Relaxed structures: Sn2Nb2O7

In Sn2Nb2O7, every Sn atom was replaced by Ge or Pb. Each began in the structure of Sn2Nb2O7, and the atoms and the lattice relaxed within its symmetry.

Sn2Nb2O7 (C2/m), relaxed in optPBE-vdW (VASP):
{"group": "C2/m", "cell": {"a": 8.096, "b": 7.426, "c": 5.485, "beta": 94.52}, "sites": [["Nb", "4i", 0.2421, 0, 0.4945], ["O", "2c", 0, 0, 0.5], ["O", "4i", 0.1132, 0.5, 0.2092], ["O", "8j", 0.2014, 0.3135, 0.7055], ["Sn", "4g", 0, 0.2645, 0]]}

Sn2Nb2O7 (C2/m), relaxed in HSE06 (our DFT code):
{"group": "C2/m", "cell": {"a": 8.017, "b": 7.336, "c": 5.429, "beta": 94.38}, "sites": [["Nb", "4i", 0.2414, 0, 0.4965], ["O", "2c", 0, 0, 0.5], ["O", "4i", 0.1149, 0.5, 0.2047], ["O", "8j", 0.1991, 0.3152, 0.7014], ["Sn", "4g", 0, 0.2685, 0]]}

Ge2Nb2O7 (C2/m), unstable to distortion according to a learned potential, relaxed in r2SCAN (our DFT code) (doubtful):
{"group": "C2/m", "cell": {"a": 8.218, "b": 6.468, "c": 5.277, "beta": 91.5}, "sites": [["Ge", "4g", 0, 0.2713, 0], ["Nb", "4i", 0.2339, 0, 0.5355], ["O", "2c", 0, 0, 0.5], ["O", "4i", 0.1016, 0.5, 0.1843], ["O", "8j", 0.1933, 0.2998, 0.705]]}

Ge2Nb2O7 (C2/m), unstable to distortion according to a learned potential, relaxed in PBEsol (our DFT code):
{"group": "C2/m", "cell": {"a": 8.269, "b": 6.368, "c": 5.237, "beta": 91.43}, "sites": [["Ge", "4g", 0, 0.2662, 0], ["Nb", "4i", 0.2326, 0, 0.5401], ["O", "2c", 0, 0, 0.5], ["O", "4i", 0.0979, 0.5, 0.1906], ["O", "8j", 0.196, 0.2969, 0.7096]]}

Ge2Nb2O7 (C2/m), unstable to distortion according to a learned potential, relaxed in optPBE-vdW (VASP):
{"group": "C2/m", "cell": {"a": 8.126, "b": 6.897, "c": 5.295, "beta": 92.95}, "sites": [["Ge", "4g", 0, 0.2763, 0], ["Nb", "4i", 0.24, 0, 0.5083], ["O", "2c", 0, 0, 0.5], ["O", "4i", 0.1043, 0.5, 0.1932], ["O", "8j", 0.195, 0.3045, 0.709]]}

Ge2Nb2O7 (C2/m), unstable to distortion according to a learned potential, relaxed in HSE06 (our DFT code):
{"group": "C2/m", "cell": {"a": 8.075, "b": 6.695, "c": 5.255, "beta": 92.57}, "sites": [["Ge", "4g", 0, 0.2768, 0], ["Nb", "4i", 0.238, 0, 0.5161], ["O", "2c", 0, 0, 0.5], ["O", "4i", 0.1044, 0.5, 0.1877], ["O", "8j", 0.1935, 0.3041, 0.7047]]}

Pb2Nb2O7 (C2/m), relaxed in PBEsol (our DFT code):
{"group": "C2/m", "cell": {"a": 8.052, "b": 7.371, "c": 5.5, "beta": 95.01}, "sites": [["Nb", "4i", 0.2424, 0, 0.4912], ["O", "2c", 0, 0, 0.5], ["O", "4i", 0.1089, 0.5, 0.2255], ["O", "8j", 0.2108, 0.3118, 0.7101], ["Pb", "4g", 0, 0.2542, 0]]}

Pb2Nb2O7 (C2/m), relaxed in optPBE-vdW (VASP) (doubtful: it relaxed to a cell whose proportions differ from the given one's by over 8%):
{"group": "C2/m", "cell": {"a": 8.084, "b": 8.29, "c": 5.521, "beta": 96.23}, "sites": [["Nb", "4i", 0.2399, 0, 0.4721], ["O", "2c", 0, 0, 0.5], ["O", "4i", 0.1172, 0.5, 0.2333], ["O", "8j", 0.2178, 0.3271, 0.7183], ["Pb", "4g", 0, 0.274, 0]]}

Pb2Nb2O7 (C2/m), held on the lattice of Sn2Nb2O7, relaxed in r2SCAN (our DFT code):
{"group": "C2/m", "cell": {"a": 8.043, "b": 7.209, "c": 5.434, "beta": 93.94}, "sites": [["Nb", "4i", 0.2436, 0, 0.4963], ["O", "2c", 0, 0, 0.5], ["O", "4i", 0.1045, 0.5, 0.2253], ["O", "8j", 0.2107, 0.3085, 0.7115], ["Pb", "4g", 0, 0.2484, 0]]}

Pb2Nb2O7 (C2/m), held on the lattice of Sn2Nb2O7, relaxed in PBEsol (our DFT code):
{"group": "C2/m", "cell": {"a": 8.057, "b": 7.035, "c": 5.413, "beta": 93.88}, "sites": [["Nb", "4i", 0.2435, 0, 0.499], ["O", "2c", 0, 0, 0.5], ["O", "4i", 0.0979, 0.5, 0.2316], ["O", "8j", 0.2128, 0.304, 0.7142], ["Pb", "4g", 0, 0.2441, 0]]}

Pb2Nb2O7 (C2/m), held on the lattice of Sn2Nb2O7, relaxed in optPBE-vdW (VASP):
{"group": "C2/m", "cell": {"a": 8.096, "b": 7.433, "c": 5.484, "beta": 94.53}, "sites": [["Nb", "4i", 0.2433, 0, 0.4912], ["O", "2c", 0, 0, 0.5], ["O", "4i", 0.1078, 0.5, 0.2266], ["O", "8j", 0.2113, 0.3117, 0.7123], ["Pb", "4g", 0, 0.2504, 0]]}

Pb2Nb2O7 (C2/m), held on the lattice of Sn2Nb2O7, relaxed in HSE06 (our DFT code):
{"group": "C2/m", "cell": {"a": 8.012, "b": 7.366, "c": 5.427, "beta": 94.44}, "sites": [["Nb", "4i", 0.2427, 0, 0.4921], ["O", "2c", 0, 0, 0.5], ["O", "4i", 0.1102, 0.5, 0.2234], ["O", "8j", 0.2102, 0.3133, 0.7098], ["Pb", "4g", 0, 0.2542, 0]]}
